Ti2W2Co3PtSi8 (C2/m)

Ti2W2Co3PtSi8 was derived from TiWNi2Si4 (Pm; itself made from TiSi by substitution) by replacing Ni by Pt, then replacing 75% of the Pt by Co in an ordered pattern.

Structure relaxed by r2SCAN in the program VASP. Also run on that structure: EV93 (VASP). Relaxed separately: PBEsol (VASP) and the machine-learned potential PET-OMat-S.

Computing times, on virtual CPUs of a shared Intel Xeon server
Method | k-points | One run
r2SCAN (VASP) | 6×6×6 | not given
r2SCAN (GPAW) | 6×6×6 | 19 min on 8 CPUs
PBEsol (VASP) | 6×6×6 | not given
EV93 (VASP) | 6×6×6 | not given
PET-OMat-S | n/a | under 1 s on 1 CPU
One run is the wall time to compute the 16-atom cell from scratch, at fixed geometry with those k-points, plus any analysis of its bands, orbitals and charges, which differs between methods.

A machine-learned potential finds that this structure, once disturbed, distorts and gains at least 13 meV per atom. The properties listed below are for a state with no moment on Co. EV93 is Engel and Vosko's GGA, whose exchange was fitted to atoms' potentials and not to energies. The density of states is a broadened average over interpolated bands, and can be 20% or more from the value at the Fermi level itself.

The crystal is monoclinic (C2/m). Its primitive cell in fractional coordinates:
a, b, c = 5.844, 5.844, 7.746 Å; α, β, γ = 101.63°, 101.65°, 117.72°
Si 0.529 0.46 0.4889
Si 0.0224 0.9723 0.4947
Si 0.5702 0.9514 0.4928
Si 0.0413 0.4225 0.4928
Si 0.4298 0.5486 0.0072
Si 0.9587 0.0775 0.0072
Si 0.9776 0.5277 0.0053
Si 0.471 0.04 0.0111
Ti 0.5 0.25 0.75
Ti 0 0.75 0.75
Co 0.7473 0.9975 0.2448
Co 0.2527 0.5025 0.2552
Co 0 0.25 0.75
Pt 0.5 0.75 0.75
W 0.2471 0.9971 0.25
W 0.7529 0.5029 0.25

At 0 K, PET-OMat-S finds it unstable, with imaginary vibration at the zone centre (down to 137i cm⁻¹).

Method | Formation energy (eV/atom) | Volume per atom (Å³) | Density of states within 0.4 eV of E_F (states/eV per atom)
r2SCAN | −0.292 | 13.48 | 0.53
PBEsol | −0.444 | 13.31 | 0.58
PET-OMat-S | −0.343 | 13.69 | n/a
EV93 | n/a | n/a | 0.58

It has no band gap in r2SCAN.